LiMn5F12 (Cmmm)

The starting structure is that of LiCu5F12 (Cmmm), with Cu replaced by Mn.

Method
VASP relaxed the atoms and the lattice in PBE+U, with PBE PAW potentials (Li_sv, F, Mn_pv), a 520 eV cutoff, Gaussian smearing of 0.05 eV, U = 3.9 eV on Mn d and 5×5×2 k-points along the computed cell's own vectors. r2SCAN was run once at that geometry, with no U, from the same starting spins. The spins are collinear and spin–orbit coupling is left out, so no moment has an orbital part. An atom's moment is the part within a sphere round it, so the atoms' moments needn't add up to the cell's. In a test, such moments on V to Ni lay typically 0.2 to 0.4 μB from measured ordered moments. In a test, a search of spin orders like the one below ended with antiparallel spins for three in four known antiferromagnets, and with parallel ones for seven in eight ferromagnets.

Computing times, on virtual CPUs of a shared Intel Xeon server
Method | k-points | Work | Runs | Total CPU time
PBE+U (VASP) | 5×5×2 | 1 cell of 18 atoms, relaxed | 6 | 2.1 h
r2SCAN (VASP) | 5×5×2 | 1 cell of 18 atoms, fixed geometry | 1 | 53 min
A total includes any relaxation, mostly from another method's geometry, and further runs for band edges, spin states, other properties or references, whose cells and meshes can differ.

In a metal, r2SCAN tends to overstate moments. The PBE+U formation energy is against the pure elements, each relaxed by the same method but with no U on Mn. It includes the fitted corrections of Wang et al. (2021) that the Materials Project uses: −0.462 eV for each F and −1.668 eV for each Mn. In a test on known compounds, such values lay typically 0.05 eV per atom from measured enthalpies, and over 0.18 in one case of ten. It doesn't show whether the crystal is stable against other compounds.

Structure
The crystal is orthorhombic (Cmmm). Its 18-atom cell in fractional coordinates:
a, b, c = 4.867, 4.867, 9.85 Å; α, β, γ = 90°, 90°, 90.84°
Li 0 0 0
F 0.1919 0.1919 0.5
F 0.2048 0.2048 0.1689
F 0.2048 0.2048 0.8311
F 0.6945 0.3055 0.3302
F 0.6945 0.3055 0.6698
F 0.6985 0.3015 0
F 0.3015 0.6985 0
F 0.3055 0.6945 0.3302
F 0.3055 0.6945 0.6698
F 0.7952 0.7952 0.1689
F 0.7952 0.7952 0.8311
F 0.8081 0.8081 0.5
Mn 0 0 0.3254
Mn 0 0 0.6746
Mn 0.5 0.5 0.1591
Mn 0.5 0.5 0.5
Mn 0.5 0.5 0.8409

Spin moments in μB, in the same order of atoms:
PBE+U: 0.00 0.04 0.00 0.00 0.04 0.04 0.04 0.04 0.04 0.04 0.00 0.00 0.04 4.61 4.61 4.44 4.66 4.44
r2SCAN: 0.00 0.06 0.03 0.03 0.07 0.07 0.07 0.07 0.07 0.07 0.03 0.03 0.06 4.53 4.53 4.37 4.60 4.37

Results
Net spin moment of the 18-atom cell: PBE+U gives 24.00 μB, r2SCAN gives 24.00 μB
Formation energy: PBE+U gives −2.948 eV/atom
Volume: PBE+U gives 12.96 Å³ per atom

In PBE+U the state given has parallel spins, and no gap or one of under 0.1 eV. Its spins started with sizes of 5 μB on Mn. The crystal was first relaxed from a start with parallel spins, and two other patterns of signs were then tried at that geometry. The first state is the one given. The nearest other had antiparallel spins that don't cancel, with a net moment of 4.19 μB for this cell, and lay 51 meV per atom of Mn above it. An order that wasn't tried may lie lower. The relaxation kept the symmetry of the atoms and their starting spins. Any distortions of under 0.02 Å were then averaged out.